Relaxed structures: Cd5HgSe6

In Cd5HgSe6, every Se atom was replaced by S or Te. Each began in the structure of Cd5HgSe6, and the atoms and the lattice relaxed within its symmetry.

Cd5HgSe6 (P31m), relaxed in r2SCAN+D3(BJ)-ATM:
{"group": "P31m", "cell": {"a": 7.492, "c": 7.065}, "sites": [["Cd", "2b", "1/3", "2/3", 0.0008], ["Cd", "3c", 0, 0.6661, 0.4996], ["Hg", "1a", 0, 0, 0.0008], ["Se", "1a", 0, 0, 0.3788], ["Se", "2b", "1/3", "2/3", 0.3755], ["Se", "3c", 0, 0.6645, 0.8748]]}

Cd5HgS6 (P31m), relaxed in r2SCAN:
{"group": "P31m", "cell": {"a": 7.219, "c": 6.781}, "sites": [["Cd", "2b", "1/3", "2/3", 0.0004], ["Cd", "3c", 0, 0.6661, 0.499], ["Hg", "1a", 0, 0, 0.9998], ["S", "1a", 0, 0, 0.3795], ["S", "2b", "1/3", "2/3", 0.3761], ["S", "3c", 0, 0.6642, 0.8753]]}

Cd5HgS6 (P31m), relaxed in PBEsol:
{"group": "P31m", "cell": {"a": 7.151, "c": 6.724}, "sites": [["Cd", "2b", "1/3", "2/3", 0.0004], ["Cd", "3c", 0, 0.6661, 0.4993], ["Hg", "1a", 0, 0, 0], ["S", "1a", 0, 0, 0.3791], ["S", "2b", "1/3", "2/3", 0.3759], ["S", "3c", 0, 0.6644, 0.8752]]}

Cd5HgS6 (P31m), relaxed in r2SCAN+D3(BJ)-ATM:
{"group": "P31m", "cell": {"a": 7.19, "c": 6.756}, "sites": [["Cd", "2b", "1/3", "2/3", 0.0005], ["Cd", "3c", 0, 0.6661, 0.4991], ["Hg", "1a", 0, 0, 0], ["S", "1a", 0, 0, 0.3794], ["S", "2b", "1/3", "2/3", 0.376], ["S", "3c", 0, 0.6642, 0.8752]]}

Cd5HgTe6 (P31m), relaxed in r2SCAN+D3(BJ)-ATM:
{"group": "P31m", "cell": {"a": 7.983, "c": 7.568}, "sites": [["Cd", "2b", "1/3", "2/3", 0.001], ["Cd", "3c", 0, 0.6664, 0.5005], ["Hg", "1a", 0, 0, 0.0019], ["Te", "1a", 0, 0, 0.3765], ["Te", "2b", "1/3", "2/3", 0.3747], ["Te", "3c", 0, 0.666, 0.8746]]}

Cd5HgS6 (P31m), held on the lattice of Cd5HgSe6, relaxed in r2SCAN:
{"group": "P31m", "cell": {"a": 7.525, "c": 7.093}, "sites": [["Cd", "2b", "1/3", "2/3", 0.0007], ["Cd", "3c", 0, 0.6663, 0.4991], ["Hg", "1a", 0, 0, 0.9988], ["S", "1a", 0, 0, 0.3795], ["S", "2b", "1/3", "2/3", 0.3761], ["S", "3c", 0, 0.6638, 0.8753]]}

Cd5HgS6 (P31m), held on the lattice of Cd5HgSe6, relaxed in PBEsol:
{"group": "P31m", "cell": {"a": 7.46, "c": 7.034}, "sites": [["Cd", "2b", "1/3", "2/3", 0.0006], ["Cd", "3c", 0, 0.6663, 0.4993], ["Hg", "1a", 0, 0, 0.9991], ["S", "1a", 0, 0, 0.3788], ["S", "2b", "1/3", "2/3", 0.376], ["S", "3c", 0, 0.6644, 0.8754]]}

Cd5HgS6 (P31m), held on the lattice of Cd5HgSe6, relaxed in r2SCAN+D3(BJ)-ATM:
{"group": "P31m", "cell": {"a": 7.492, "c": 7.065}, "sites": [["Cd", "2b", "1/3", "2/3", 0.0008], ["Cd", "3c", 0, 0.6663, 0.4992], ["Hg", "1a", 0, 0, 0.999], ["S", "1a", 0, 0, 0.3793], ["S", "2b", "1/3", "2/3", 0.376], ["S", "3c", 0, 0.6639, 0.8752]]}
